Trigonal Ta3Mo2WN6 from first principles

This crystal was built from TaMoN2 (P-6; itself made from TaN by substitution) by replacing 33.3% of the Mo by W in an ordered pattern.

PBEsol: plane-wave DFT (VASP), gave the structure
PET-OMat-S: machine-learned potential, relaxed for itself

Computing times, on virtual CPUs of a shared server
Method | k-points | One run
PBEsol (VASP) | 7×7×6 | not given
r2SCAN (Quantum ESPRESSO) | 7×7×6 | 13 min on 16 CPUs
PET-OMat-S | n/a | under 1 s on 1 CPU
One run is the wall time to compute the 12-atom cell from scratch, at fixed geometry with those k-points, plus any analysis of its bands, orbitals and charges, which differs between methods.

The density of states is a broadened average over interpolated bands, and can be 20% or more from the value at the Fermi level itself. A review of the runs doubts the density of states, as the average over energy may be far from the value at the Fermi level itself, and can even change the other way.

The crystal is trigonal (P3). Its primitive cell in POSCAR format:
Ta3Mo2WN6
1.0
2.5752 4.4604 0
2.5752 -4.4604 0
0 0 -5.7472
N W Mo Ta
6 1 2 3
Direct
0.387 0.0003 0.7479
0.6133 0.613 0.7479
0.9997 0.3867 0.7479
0.3895 0.0003 0.2518
0.6108 0.6105 0.2518
0.9997 0.3892 0.2518
0 0 0.7241
0 0 0.2791
0.3333 0.6667 0.499
0.3333 0.6667 0.0002
0.6667 0.3333 0.9999
0.6667 0.3333 0.4987

At 0 K, PET-OMat-S finds no imaginary vibration in a supercell of 48 atoms.

Method | Formation energy (eV/atom) | Volume per atom (Å³) | Bulk modulus (GPa) | Density of states within 0.4 eV of E_F (states/eV per atom)
PBEsol | −0.894 | 11.00 | n/a | 0.47
PET-OMat-S | −0.798 | 11.20 | 328 | n/a

It has no band gap in PBEsol, and the states at the Fermi level are mainly Mo d and Ta d.